Relaxed structures: CoMnAs2

Films of CoMnAs2 with (100) faces were cut to different thicknesses. Each has the bulk's composition, and bare surfaces. Indices refer to the conventional cell of the ordered crystal (Pmn21). The in-plane lattice was held at the bulk's, and all atoms relaxed.

The (100) surface of CoMnAs2 (Pmn21), 3.4 Å film, spin-polarized, relaxed in PBE (Quantum ESPRESSO):
8
Lattice="5.3828 0 0 0 5.9766 0 0 0 14.7206" pbc="T T F"
As 0 0 6.116
As 2.692 2.988 6.115
Co 1.346 1.494 7.36
Mn 4.037 1.494 7.361
Mn 1.346 4.482 7.36
Co 4.037 4.483 7.36
As 2.691 0 8.605
As 0 2.988 8.605

The (100) surface of CoMnAs2 (Pmn21), 5.2 Å film, spin-polarized, relaxed in PBE (Quantum ESPRESSO):
12
Lattice="5.3828 0 0 0 5.9766 0 0 0 16.4412" pbc="T T F"
As 5.017 0.428 6.435
As 2.46 2.551 6.352
Mn 1.391 4.772 6.555
Co 4.087 4.19 6.889
Co 1.24 1.142 8.221
Mn 3.938 1.869 8.221
As 0.406 3.317 8.221
As 2.986 5.653 8.221
Co 4.087 4.19 9.552
Mn 1.391 4.772 9.887
As 5.017 0.428 10.006
As 2.46 2.551 10.089

The (100) surface of CoMnAs2 (Pmn21), 6.9 Å film, spin-polarized, relaxed in PBE (Quantum ESPRESSO):
16
Lattice="5.3828 0 0 0 5.9766 0 0 0 18.1619" pbc="T T F"
As 5.003 0.397 6.296
As 2.444 2.574 6.294
Mn 1.384 4.778 6.564
Co 4.058 4.218 6.805
Co 1.28 1.196 8.099
Mn 3.962 1.78 8.057
As 0.263 3.439 8.26
As 2.98 5.524 8.281
As 5.12 0.451 9.901
As 2.403 2.536 9.88
Co 4.103 4.184 10.063
Mn 1.42 4.768 10.105
Co 1.325 1.23 11.357
Mn 3.999 1.79 11.598
As 0.38 3.385 11.866
As 2.939 5.562 11.868
